Relaxed structures: TiO2

Films of TiO2 with (001) faces were cut to different thicknesses. Each has the bulk's composition, and bare surfaces. The in-plane lattice was held at the bulk's, and all atoms relaxed.

The (001) surface of TiO2 (C2/m), 6.3 Å film, relaxed in LDA (SIESTA):
12
Lattice="3.7046 0 0 -1.8523 6.0458 0 0 0 17.6858" pbc="T T F"
O 0 1.906 6.55
O 1.852 4.129 6.737
O 0 5.729 6.737
Ti 0 0.146 7.065
Ti 0 3.666 7.065
O 0 0.253 8.843
O 0 3.558 8.843
Ti 0 0.146 10.621
Ti 0 3.666 10.621
O 1.852 4.129 10.949
O 0 5.729 10.949
O 0 1.906 11.136

The (001) surface of TiO2 (C2/m), 12.7 Å film, relaxed in LDA (SIESTA):
24
Lattice="3.7046 0 0 -1.8523 6.0458 0 0 0 24.0222" pbc="T T F"
O 0 1.9 6.608
O 1.852 4.146 6.777
O 0 5.741 6.846
Ti 0 0.153 7.135
Ti 0 3.668 7.128
O 0 0.292 8.928
O 0 3.538 8.892
Ti 0 0.088 10.691
Ti 0 3.676 10.704
O 1.852 4.149 10.762
O 0 5.766 11.083
O 0 1.9 11.207
O 0 3.817 12.815
O 1.852 5.997 12.939
O 1.852 1.569 13.26
Ti 0 2.042 13.318
Ti 0 5.629 13.331
O 0 2.18 15.13
O 0 5.426 15.094
Ti 0 2.049 16.894
Ti 0 5.564 16.887
O 1.852 1.572 17.245
O 1.852 6.022 17.176
O 0 3.817 17.415

The (001) surface of TiO2 (C2/m), 19.0 Å film, relaxed in LDA (SIESTA):
36
Lattice="3.7046 0 0 -1.8523 6.0458 0 0 0 30.3586" pbc="T T F"
O 0 1.902 6.671
O 1.852 4.146 6.843
O 0 5.742 6.91
Ti 0 0.154 7.2
Ti 0 3.669 7.191
O 0 0.296 8.992
O 0 3.537 8.956
Ti 0 0.089 10.757
Ti 0 3.684 10.765
O 1.852 4.151 10.825
O 0 5.768 11.137
O 0 1.906 11.274
O 0 3.816 12.879
O 1.852 6.003 12.997
O 1.852 1.575 13.346
Ti 0 2.04 13.363
Ti 0 5.626 13.416
O 0 2.204 15.197
O 0 5.419 15.161
Ti 0 1.998 16.943
O 0 0.002 17.013
Ti 0 5.583 16.996
O 1.852 1.621 17.362
O 0 3.807 17.48
O 0 5.718 19.085
O 0 1.855 19.221
O 1.852 3.473 19.533
Ti 1.852 1.488 19.602
Ti 0 3.939 19.594
O 1.852 1.282 21.366
O 0 4.087 21.403
Ti 1.852 1.423 23.158
Ti 0 3.954 23.167
O 0 1.881 23.449
O 1.852 3.477 23.516
O 0 5.722 23.688
